Relaxed structures from a DFT study of interstitial P in ZrO2 (Pca21)

They can include metastable forms and reference structures, such as a clean host or a free molecule. Learned potentials proposed many of the starting structures, and made any amorphous part.

A periodic cell (O128PZr64, charge -3), relaxed in r2SCAN:
193
Lattice="0 10.1442 10.1948 0 10.1442 -10.1948 -10.5722 10.1442 0" pbc="T T T"
O -3.891 14.906 -9.04
O -6.627 15.368 -9.03
O -1.239 10.333 -8.938
O -9.199 20.11 -8.945
O -1.916 12.977 -8.34
O -7.353 18.254 -8.3
Zr -0.169 8.964 -7.68
Zr -2.828 11.335 -7.651
Zr -5.403 14.15 -7.686
Zr -8.077 16.425 -7.698
O -1.418 10.328 -6.405
O -3.918 14.868 -6.362
O -6.733 15.374 -6.396
O -9.365 20.113 -6.394
O -0.691 7.972 -5.836
O -0.713 13.026 -5.807
O -5.97 13.054 -5.811
O -8.592 17.399 -5.833
O -8.663 22.507 -5.85
O -3.304 12.264 -5.738
O -5.939 18.267 -5.524
O -3.163 17.154 -5.274
Zr -5.069 16.421 -5.171
Zr -2.5 8.974 -5.15
Zr -5.128 11.353 -5.116
Zr -2.473 14.048 -5.1
Zr -7.758 14.052 -5.12
Zr -10.398 16.406 -5.134
Zr -7.773 19.092 -5.068
Zr -10.412 21.477 -5.126
O -1.252 10.373 -3.866
O -6.532 15.452 -3.853
O -9.152 20.15 -3.852
O -1.204 5.286 -3.815
O -3.873 9.943 -3.838
O -6.5 10.325 -3.827
O -9.155 15.036 -3.827
O -3.92 14.964 -3.814
O -1.219 15.403 -3.79
O -3.867 20.093 -3.818
O -6.523 20.52 -3.794
O -9.13 25.169 -3.802
O -1.954 7.963 -3.377
O -9.841 17.443 -3.361
O -7.226 13.04 -3.281
O -9.876 22.488 -3.277
O -7.229 23.171 -3.29
O -4.617 12.316 -3.238
O -1.955 13.046 -3.225
O -4.671 17.339 -3.118
O -7.309 18.171 -3.144
O -1.96 18.168 -3.091
Zr -0.168 8.989 -2.661
Zr -2.798 6.265 -2.595
Zr -5.441 8.943 -2.559
Zr -2.836 11.337 -2.586
Zr -5.47 14.07 -2.585
Zr -2.848 16.408 -2.612
Zr -5.465 19.102 -2.56
Zr -0.16 3.915 -2.535
Zr -8.08 11.338 -2.548
Zr -0.176 14.031 -2.536
Zr -8.138 16.409 -2.53
Zr -8.095 21.475 -2.547
O -4.084 9.979 -1.302
O -6.703 10.331 -1.281
O -1.434 10.354 -1.302
O -4.071 15.02 -1.283
O -9.391 15.059 -1.261
O -6.731 15.419 -1.287
O -1.439 15.42 -1.273
O -9.373 20.094 -1.309
O -4.077 20.095 -1.273
O -6.715 20.489 -1.263
O -9.354 25.156 -1.266
O -1.462 5.286 -1.235
O -0.713 7.95 -1.021
O -3.47 7.317 -0.892
O -0.697 2.864 -0.752
O -6.004 23.161 -0.756
O -6.035 7.93 -0.732
O -8.627 12.336 -0.713
O -3.352 12.335 -0.72
O -0.702 13.03 -0.697
O -6.007 13.055 -0.712
O -3.332 17.377 -0.681
O -6.002 18.119 -0.677
O -0.666 18.14 -0.654
O -8.663 22.439 -0.715
O -3.341 22.445 -0.702
O -8.612 27.509 -0.655
O -8.706 17.407 -0.631
Zr -5.13 6.178 -0.124
Zr -2.469 8.927 -0.098
Zr -2.467 3.868 0.014
Zr -7.775 8.959 0
Zr -10.427 11.31 -0.033
Zr -5.122 11.357 -0.043
Zr -2.483 14.038 -0.019
Zr -7.806 14.073 -0.005
Zr -5.121 16.407 -0.033
Zr -7.786 19.112 -0.019
Zr -2.483 19.1 -0.024
Zr -10.428 21.433 -0.004
Zr -5.127 21.487 0.005
Zr -7.794 24.157 -0.01
Zr -10.425 26.54 -0.012
Zr -10.564 16.531 0.104
O -1.645 7.457 1.072
O -3.889 9.93 1.25
O -6.578 10.445 1.242
O -1.154 5.086 1.321
O -1.259 10.232 1.268
O -3.872 15.011 1.257
O -9.136 15.073 1.291
O -6.497 15.414 1.256
O -1.24 15.393 1.27
O -9.167 20.101 1.251
O -3.874 20.09 1.268
O -6.516 20.474 1.271
O -9.192 25.15 1.271
O -9.864 12.331 1.791
O -4.589 12.307 1.831
O -1.941 13.002 1.836
O -4.601 17.39 1.824
O -7.253 18.12 1.846
O -1.956 18.11 1.831
O -9.888 22.459 1.827
O -7.217 23.163 1.806
O -7.251 13.075 1.858
O -4.598 22.474 1.864
O -9.898 27.513 1.85
O -9.901 17.39 2.044
P -4.831 6.965 2.285
Zr -8.135 11.348 2.516
Zr -5.442 14.029 2.52
Zr -0.161 14.033 2.541
Zr -2.815 16.395 2.516
Zr -5.456 19.108 2.527
Zr -8.088 21.473 2.517
Zr -0.104 3.861 2.58
Zr -5.512 9.234 2.608
Zr -2.792 11.281 2.551
Zr -8.073 16.403 2.556
Zr -2.491 6.407 2.651
Zr -0.242 8.965 2.677
O -2.199 8.391 3.106
O -9.283 15.01 3.845
O -4.057 15.032 3.789
O -6.674 15.41 3.802
O -1.423 15.43 3.809
O -9.323 20.094 3.81
O -4.085 20.093 3.811
O -6.706 20.494 3.815
O -9.34 25.196 3.8
O -1.264 5.291 3.897
O -4.087 10.061 3.862
O -6.763 10.411 3.863
O -1.32 10.547 3.876
O -3.352 17.409 4.332
O -3.342 12.374 4.376
O -5.981 13.055 4.388
O -0.647 13.117 4.428
O -5.986 18.118 4.363
O -8.622 22.485 4.356
O -8.547 17.351 4.467
O -0.46 8.11 4.773
Zr -2.421 8.929 5.115
Zr -5.124 11.366 5.144
Zr -7.754 14.047 5.073
Zr -2.459 14.039 5.082
Zr -5.117 16.402 5.051
Zr -7.759 19.121 5.085
Zr -10.382 21.504 5.101
Zr -10.336 16.399 5.167
O -3.857 15.043 6.323
O -6.502 15.413 6.345
O -1.226 10.361 6.389
O -9.137 20.119 6.371
O -4.565 12.336 6.938
O -1.947 13.044 6.933
O -4.599 17.4 6.86
O -7.238 18.116 6.941
O -9.856 22.496 6.952
O -9.866 17.345 7.073
Zr -0.169 8.959 7.624
Zr -2.793 11.316 7.64
Zr -5.455 14.036 7.605
Zr -8.076 16.408 7.658
O -4.046 14.99 8.833
O -1.412 10.334 8.916
O -6.711 15.362 8.873
O -9.342 20.096 8.908

A periodic cell (O128PZr64, charge -1), relaxed in r2SCAN:
193
Lattice="0 10.1442 10.1948 0 10.1442 -10.1948 -10.5722 10.1442 0" pbc="T T T"
O -3.918 15.067 -8.951
O -6.526 15.418 -8.919
O -2.094 13.223 -8.391
O -7.22 18.103 -8.364
Zr -2.771 11.363 -7.664
Zr -5.446 14.042 -7.662
Zr -0.159 9.015 -7.643
Zr -8.103 16.406 -7.642
P -0.194 11.681 -7.49
O -4.07 15.036 -6.376
O -6.701 15.392 -6.373
O -1.457 10.261 -6.284
O -9.211 19.879 -6.284
O -0.709 7.921 -5.815
O -3.291 12.337 -5.816
O -5.972 13.026 -5.824
O -8.588 17.305 -5.751
O -3.37 17.411 -5.832
O -5.99 18.088 -5.826
O -8.528 22.417 -5.704
O -0.619 13.287 -5.328
Zr -2.489 8.925 -5.066
Zr -5.107 11.328 -5.112
Zr -7.764 14.034 -5.112
Zr -10.407 16.394 -5.1
Zr -5.128 16.387 -5.101
Zr -7.742 19.06 -5.069
Zr -2.496 14.04 -5.025
Zr -10.336 21.504 -4.994
O -1.226 5.258 -3.823
O -3.865 9.956 -3.815
O -6.496 10.326 -3.838
O -1.215 10.352 -3.775
O -9.152 15 -3.808
O -3.895 15.039 -3.8
O -6.517 15.401 -3.811
O -1.261 15.489 -3.775
O -9.132 20.114 -3.772
O -3.863 20.107 -3.83
O -6.494 20.464 -3.808
O -9.149 25.178 -3.807
O -4.589 12.33 -3.272
O -7.222 13.014 -3.295
O -9.87 17.399 -3.253
O -4.588 17.41 -3.278
O -1.972 18.114 -3.283
O -1.929 7.957 -3.244
O -7.227 18.083 -3.216
O -7.221 23.185 -3.236
O -2.021 13.091 -3.115
O -9.842 22.467 -3.141
Zr -0.172 3.876 -2.567
Zr -2.806 6.249 -2.554
Zr -5.451 8.96 -2.561
Zr -8.082 11.313 -2.601
Zr -0.193 14.047 -2.573
Zr -0.154 8.967 -2.531
Zr -2.813 11.319 -2.526
Zr -5.472 14.021 -2.541
Zr -8.106 16.376 -2.539
Zr -2.823 16.402 -2.534
Zr -5.45 19.093 -2.541
Zr -8.069 21.474 -2.511
O -1.418 5.263 -1.276
O -4.077 9.951 -1.27
O -6.721 10.332 -1.28
O -1.429 10.329 -1.251
O -9.375 15.006 -1.253
O -4.095 14.997 -1.265
O -6.747 15.37 -1.25
O -1.438 15.393 -1.256
O -4.069 20.096 -1.282
O -6.702 20.464 -1.252
O -9.371 25.172 -1.269
O -9.349 20.093 -1.245
O -0.763 2.829 -0.803
O -8.655 12.32 -0.807
O -0.733 18.065 -0.795
O -3.352 7.259 -0.722
O -5.997 7.963 -0.733
O -0.707 7.963 -0.698
O -3.365 12.308 -0.681
O -6.024 13.012 -0.702
O -0.696 13.034 -0.691
O -3.375 17.345 -0.71
O -8.64 17.394 -0.71
O -5.991 18.086 -0.705
O -8.607 22.453 -0.659
O -3.366 22.475 -0.745
O -5.993 23.178 -0.713
O -8.634 27.541 -0.719
Zr -10.429 11.255 -0.194
Zr -2.516 19.086 -0.054
Zr -2.505 3.899 -0.021
Zr -5.144 6.255 -0.016
Zr -7.766 8.955 -0.007
Zr -2.484 8.957 0.005
Zr -5.139 11.319 0.004
Zr -7.815 13.991 0.027
Zr -2.485 14.024 -0.009
Zr -10.411 16.399 0.001
Zr -5.146 16.369 0.01
Zr -7.767 19.095 0.007
Zr -10.409 21.478 0.005
Zr -5.121 21.471 0.005
Zr -7.779 24.185 0.007
Zr -10.424 26.556 0
O -1.267 20.326 1.05
O -9.131 10.002 1.226
O -1.256 5.337 1.278
O -3.865 9.956 1.276
O -6.504 10.315 1.286
O -1.218 10.337 1.276
O -3.871 15.014 1.278
O -9.167 15.062 1.298
O -6.525 15.367 1.291
O -1.221 15.399 1.277
O -9.146 20.095 1.285
O -3.871 20.094 1.269
O -6.509 20.477 1.282
O -9.159 25.176 1.284
O -9.87 12.515 1.529
O -4.588 7.277 1.805
O -4.602 12.319 1.843
O -1.947 13.029 1.832
O -9.87 17.415 1.84
O -4.595 17.39 1.831
O -7.221 18.098 1.831
O -1.936 18.078 1.816
O -9.871 22.467 1.848
O -4.586 22.48 1.817
O -7.227 23.184 1.838
O -9.84 27.582 1.815
O -1.956 7.983 1.855
O -7.266 12.986 1.873
Zr -2.844 6.268 2.525
Zr -5.439 8.963 2.543
Zr -0.164 8.968 2.544
Zr -2.806 11.328 2.536
Zr -0.167 14.033 2.538
Zr -8.09 16.407 2.55
Zr -2.801 16.403 2.529
Zr -5.428 19.115 2.539
Zr -8.085 21.471 2.54
Zr -8.085 11.254 2.629
Zr -5.46 14.016 2.557
Zr -0.244 4.029 2.658
O -1.449 5.32 3.848
O -4.058 9.954 3.821
O -6.662 10.334 3.832
O -1.425 10.336 3.805
O -9.338 15.037 3.846
O -4.075 15.02 3.823
O -6.712 15.408 3.835
O -1.428 15.397 3.816
O -9.348 20.101 3.811
O -4.065 20.112 3.822
O -6.703 20.476 3.82
O -9.36 25.147 3.823
O -0.697 7.974 4.403
O -3.347 12.325 4.372
O -5.969 13.048 4.404
O -0.709 13.027 4.368
O -8.64 17.406 4.377
O -3.356 17.392 4.372
O -5.986 18.099 4.372
O -8.621 22.469 4.38
Zr -2.492 8.965 5.071
Zr -5.119 11.325 5.093
Zr -7.752 14.042 5.121
Zr -2.486 14.038 5.075
Zr -10.416 16.406 5.119
Zr -5.123 16.394 5.085
Zr -7.759 19.101 5.076
Zr -10.411 21.47 5.069
O -1.227 10.334 6.321
O -9.148 20.091 6.337
O -3.863 15.027 6.37
O -6.503 15.405 6.381
O -4.589 12.335 6.919
O -1.946 13.029 6.887
O -9.857 17.396 6.915
O -4.572 17.41 6.914
O -7.224 18.098 6.918
O -9.881 22.451 6.913
Zr -0.192 8.939 7.574
Zr -2.814 11.341 7.611
Zr -5.45 14.03 7.646
Zr -8.093 16.4 7.653
O -1.429 10.304 8.814
O -4.077 15.042 8.908
O -6.717 15.403 8.925
O -9.348 20.046 8.856

A periodic cell (O128PZr64, charge +1), relaxed in r2SCAN:
193
Lattice="0 10.1442 10.1948 0 10.1442 -10.1948 -10.5722 10.1442 0" pbc="T T T"
O -1.253 10.335 -8.899
O -3.834 15.018 -8.928
O -6.486 15.385 -8.932
O -9.278 19.851 -8.811
O -1.921 13.025 -8.367
O -7.218 18.023 -8.341
Zr -5.436 14.034 -7.657
Zr -0.223 8.882 -7.614
Zr -2.806 11.329 -7.636
Zr -8.094 16.359 -7.637
O -4.048 15.027 -6.376
O -6.693 15.392 -6.377
O -1.444 10.311 -6.348
O -9.403 20.047 -6.292
O -6.736 20.432 -6.306
O -0.739 7.92 -5.781
O -3.345 12.334 -5.819
O -5.985 13.025 -5.833
O -0.714 13.027 -5.82
O -8.623 17.368 -5.771
O -3.356 17.431 -5.846
O -5.999 18.076 -5.758
O -8.671 22.473 -5.811
Zr -2.498 8.951 -5.077
Zr -5.111 11.336 -5.112
Zr -7.75 14.029 -5.105
Zr -2.471 14.031 -5.101
Zr -10.41 16.372 -5.115
Zr -5.103 16.38 -5.095
Zr -10.437 21.482 -5.061
Zr -7.772 19.079 -5.046
O -1.21 5.267 -3.811
O -3.871 9.963 -3.816
O -6.504 10.334 -3.842
O -1.228 10.335 -3.802
O -9.157 15.021 -3.829
O -3.839 15.05 -3.833
O -6.517 15.417 -3.841
O -1.209 15.411 -3.816
O -9.143 20.117 -3.788
O -3.845 20.114 -3.811
O -6.482 20.485 -3.793
O -9.138 25.182 -3.815
O -4.563 12.35 -3.288
O -7.186 13.028 -3.279
O -1.918 13.033 -3.275
O -9.864 17.434 -3.287
O -4.557 17.419 -3.268
O -1.901 18.131 -3.254
O -9.86 22.489 -3.259
O -7.2 23.164 -3.302
O -1.94 7.97 -3.239
O -7.206 18.149 -3.217
Zr -8.053 11.295 -2.662
Zr -0.149 3.888 -2.556
Zr -2.804 11.336 -2.552
Zr -5.403 14.06 -2.565
Zr -2.772 16.412 -2.567
Zr -8.117 16.46 -2.631
Zr -2.794 6.256 -2.545
Zr -5.439 8.952 -2.541
Zr -0.161 8.985 -2.542
Zr -0.146 14.046 -2.538
Zr -5.411 19.128 -2.536
Zr -8.076 21.481 -2.54
O -6.611 15.653 -1.351
O -1.397 5.251 -1.263
O -4.051 9.946 -1.273
O -6.73 10.289 -1.324
O -1.415 10.353 -1.258
O -9.321 15.097 -1.306
O -3.991 15.091 -1.296
O -1.386 15.44 -1.27
O -9.345 20.105 -1.256
O -4.045 20.134 -1.268
O -6.699 20.503 -1.263
O -9.334 25.193 -1.268
O -3.344 12.377 -0.764
O -0.614 2.873 -0.697
O -3.334 7.26 -0.721
O -5.997 7.939 -0.728
O -0.692 7.977 -0.72
O -8.448 12.558 -0.704
O -0.692 13.048 -0.712
O -5.896 13.311 -0.727
O -8.605 17.398 -0.695
O -3.311 17.447 -0.741
O -0.671 18.141 -0.681
O -5.932 18.191 -0.654
O -8.629 22.486 -0.721
O -3.321 22.49 -0.723
O -5.977 23.179 -0.736
O -8.643 27.586 -0.716
Zr -7.693 14.475 -0.105
Zr -2.454 3.884 0.003
Zr -5.11 6.246 -0.016
Zr -2.48 8.974 0.002
Zr -5.059 11.355 0.016
Zr -2.459 14.059 -0.02
Zr -10.425 16.446 0.01
Zr -5.034 16.478 -0.023
Zr -7.754 19.125 0
Zr -2.475 19.14 -0.004
Zr -10.4 21.481 0.006
Zr -5.12 21.487 0.001
Zr -7.753 24.181 -0.011
Zr -10.401 26.549 0.014
Zr -7.748 8.939 0.067
Zr -10.435 11.299 0.098
P -7.461 11.838 0.4
O -1.192 5.256 1.286
O -3.797 9.987 1.292
O -1.194 10.337 1.29
O -3.852 15.042 1.271
O -9.123 15.073 1.279
O -1.224 15.401 1.275
O -6.487 15.469 1.273
O -9.133 20.111 1.286
O -3.862 20.106 1.281
O -6.498 20.496 1.281
O -9.143 25.144 1.266
O -6.371 10.142 1.389
O -7.315 12.979 1.623
O -4.553 7.232 1.809
O -1.92 7.949 1.817
O -4.595 12.358 1.831
O -1.941 13.025 1.815
O -9.866 17.422 1.838
O -4.559 17.413 1.835
O -1.954 18.09 1.817
O -9.862 22.473 1.848
O -4.566 22.478 1.827
O -7.213 23.171 1.824
O -9.906 12.263 1.901
O -7.228 18.128 1.85
O -9.915 27.438 1.917
Zr -2.78 6.247 2.538
Zr -0.164 14.029 2.532
Zr -5.403 14.071 2.542
Zr -5.441 19.119 2.532
Zr -8.079 21.478 2.548
Zr -0.149 3.883 2.559
Zr -5.388 8.873 2.631
Zr -0.16 8.977 2.551
Zr -2.785 11.337 2.563
Zr -2.796 16.395 2.551
Zr -8.097 16.451 2.586
Zr -8.221 11.134 2.668
O -1.412 5.255 3.829
O -1.424 10.334 3.842
O -9.355 15.029 3.834
O -4.077 15.025 3.817
O -6.716 15.381 3.805
O -1.428 15.384 3.83
O -9.35 20.098 3.835
O -4.072 20.097 3.83
O -6.699 20.473 3.821
O -9.349 25.131 3.829
O -4.066 9.975 3.851
O -6.03 12.998 4.277
O -0.706 7.955 4.38
O -3.361 12.351 4.378
O -0.706 13.015 4.376
O -8.64 17.403 4.391
O -3.353 17.393 4.382
O -5.998 18.085 4.356
O -8.617 22.451 4.411
Zr -2.466 8.963 5.113
Zr -5.136 11.336 5.098
Zr -7.77 14.026 5.091
Zr -2.472 14.025 5.109
Zr -10.413 16.406 5.107
Zr -5.126 16.407 5.103
Zr -7.749 19.1 5.076
Zr -10.406 21.472 5.096
O -1.193 10.347 6.397
O -3.85 15.033 6.367
O -6.5 15.396 6.36
O -9.138 20.075 6.377
O -4.555 12.354 6.905
O -1.903 13.036 6.936
O -9.862 17.415 6.944
O -4.571 17.401 6.921
O -7.203 18.092 6.896
O -9.822 22.479 6.948
Zr -2.79 11.334 7.644
Zr -5.435 14.042 7.637
Zr -8.082 16.412 7.644
Zr -0.135 8.982 7.685
O -1.413 10.35 8.944
O -4.049 15.028 8.915
O -6.7 15.41 8.911
O -9.325 20.243 8.965

A periodic cell (O128PZr64, charge +3), relaxed in r2SCAN:
193
Lattice="0 10.1442 10.1948 0 10.1442 -10.1948 -10.5722 10.1442 0" pbc="T T T"
O -1.202 10.336 -8.87
O -3.863 15.021 -8.909
O -6.501 15.399 -8.907
O -9.145 20.101 -8.948
O -1.927 13.04 -8.359
O -7.207 18.114 -8.373
Zr -8.066 16.411 -7.655
Zr -0.131 8.971 -7.621
Zr -2.772 11.338 -7.62
Zr -5.419 14.039 -7.631
O -4.036 15.021 -6.364
O -6.662 15.434 -6.363
O -9.325 20.116 -6.373
O -1.397 10.347 -6.341
O -0.649 8.004 -5.76
O -3.329 12.335 -5.801
O -5.993 13.044 -5.796
O -0.686 13.035 -5.811
O -8.611 17.405 -5.824
O -3.356 17.383 -5.842
O -5.975 18.116 -5.803
O -8.608 22.489 -5.821
Zr -2.45 8.956 -5.086
Zr -5.085 11.325 -5.092
Zr -2.454 14.035 -5.096
Zr -7.707 14.108 -5.083
Zr -10.362 16.418 -5.11
Zr -5.117 16.398 -5.103
Zr -7.757 19.121 -5.102
Zr -10.392 21.474 -5.088
O -1.236 5.281 -3.821
O -3.808 9.97 -3.801
O -6.407 10.309 -3.805
O -1.189 10.346 -3.795
O -9.137 15.037 -3.818
O -3.865 15.014 -3.82
O -6.514 15.398 -3.832
O -1.193 15.394 -3.816
O -9.127 20.105 -3.811
O -3.87 20.089 -3.772
O -6.495 20.48 -3.814
O -9.135 25.191 -3.818
O -7.228 13.052 -3.265
O -9.858 17.401 -3.26
O -4.57 17.399 -3.282
O -1.934 17.997 -3.269
O -7.22 18.1 -3.267
O -9.847 22.482 -3.256
O -7.215 23.178 -3.26
O -1.927 7.978 -3.226
O -4.566 12.332 -3.243
O -1.925 13.039 -3.249
Zr -0.132 3.894 -2.54
Zr -2.795 6.299 -2.506
Zr -5.39 8.979 -2.526
Zr -0.144 8.97 -2.545
Zr -2.776 11.335 -2.536
Zr -8.039 11.407 -2.47
Zr -5.428 14.024 -2.547
Zr -0.152 14.023 -2.544
Zr -2.813 16.336 -2.533
Zr -8.092 16.408 -2.542
Zr -5.471 19.077 -2.544
Zr -8.085 21.473 -2.534
O -1.412 5.261 -1.265
O -6.701 10.339 -1.256
O -9.35 15.019 -1.267
O -4.063 15.003 -1.261
O -6.702 15.398 -1.275
O -1.411 15.389 -1.264
O -9.352 20.104 -1.253
O -6.721 20.467 -1.263
O -9.332 25.174 -1.275
O -4.048 9.967 -1.248
O -1.405 10.343 -1.241
O -4.115 20.09 -1.214
O -1.474 20.442 -1.16
O -0.738 2.861 -0.748
O -3.349 7.271 -0.699
O -5.989 7.96 -0.715
O -0.703 7.958 -0.703
O -8.648 12.345 -0.706
O -3.337 12.323 -0.674
O -6.007 13.012 -0.727
O -0.684 13.033 -0.685
O -8.642 17.389 -0.715
O -3.353 17.392 -0.718
O -6.01 18.083 -0.725
O -0.738 18.068 -0.681
O -8.624 22.467 -0.679
O -3.383 22.489 -0.661
O -6.002 23.186 -0.711
O -8.659 27.575 -0.75
Zr -2.463 3.913 0.016
Zr -5.127 6.266 0.018
Zr -7.753 8.958 -0.002
Zr -2.465 8.969 -0.002
Zr -10.429 11.319 0.005
Zr -5.12 11.331 0.011
Zr -2.469 14.022 0.017
Zr -7.762 14.054 0.008
Zr -10.412 16.4 0.001
Zr -5.123 16.39 -0.015
Zr -7.777 19.08 -0.01
Zr -10.399 21.473 0.025
Zr -5.15 21.503 0.027
Zr -7.76 24.19 -0.008
Zr -10.388 26.515 0.01
Zr -2.515 19.077 0.076
O -1.217 5.261 1.28
O -3.867 9.935 1.287
O -6.499 10.346 1.289
O -1.225 10.341 1.321
O -9.145 15.039 1.28
O -3.874 15.018 1.28
O -6.509 15.418 1.274
O -1.225 15.415 1.263
O -9.146 20.087 1.292
O -3.862 20.126 1.304
O -6.504 20.469 1.254
O -9.139 25.183 1.266
O -4.571 7.258 1.848
O -1.919 7.954 1.836
O -9.855 12.337 1.818
O -7.206 13.041 1.835
O -9.859 17.415 1.844
O -4.552 17.429 1.79
O -7.203 18.115 1.848
O -7.2 23.176 1.831
O -9.853 27.544 1.834
O -4.561 12.33 1.868
O -1.9 13.029 1.875
O -1.922 18.127 1.872
O -9.807 22.472 1.899
O -4.591 22.464 1.868
Zr -7.983 21.44 2.424
Zr -2.803 6.23 2.533
Zr -8.082 11.326 2.539
Zr -2.826 11.309 2.502
Zr -5.463 14.038 2.533
Zr -0.123 14.067 2.509
Zr -8.074 16.4 2.539
Zr -2.811 16.433 2.505
Zr -5.395 19.13 2.518
Zr -0.142 3.886 2.557
Zr -0.211 8.916 2.559
Zr -5.442 8.974 2.565
O -1.404 5.276 3.83
O -6.707 10.349 3.84
O -9.334 15.034 3.83
O -4.047 15.046 3.808
O -6.687 15.401 3.831
O -1.37 15.573 3.775
O -9.184 20.056 3.818
O -4.024 20.08 3.841
O -6.633 20.456 3.799
O -9.251 25.148 3.811
O -4.091 10.016 3.858
O -1.529 10.294 3.873
O -5.889 18.067 4.332
O -0.694 7.976 4.392
O -5.907 13.048 4.404
O -0.599 13.382 4.414
O -8.6 17.388 4.382
O -3.307 17.368 4.411
O -3.104 12.356 4.487
O -8.46 22.267 4.496
Zr -2.511 14.338 5.04
P -9.456 21.147 4.955
Zr -5.128 11.331 5.147
Zr -7.753 14.03 5.103
Zr -10.397 16.39 5.093
Zr -5.103 16.381 5.122
Zr -7.543 18.949 5.081
Zr -2.531 8.847 5.158
Zr -1.17 11.771 5.358
O -8.924 20.28 6.177
O -3.866 15.052 6.401
O -6.495 15.407 6.389
O -1.298 10.19 6.571
O -1.961 12.968 6.866
O -4.561 17.417 6.927
O -9.818 17.467 6.893
O -7.171 18.086 6.91
O -9.931 22.473 6.926
O -4.589 12.319 6.991
Zr -8.081 16.392 7.647
Zr -5.452 14.039 7.668
Zr -0.217 8.852 7.77
Zr -2.917 11.271 7.827
O -9.363 20.117 8.835
O -4.061 15.035 8.941
O -6.706 15.417 8.933
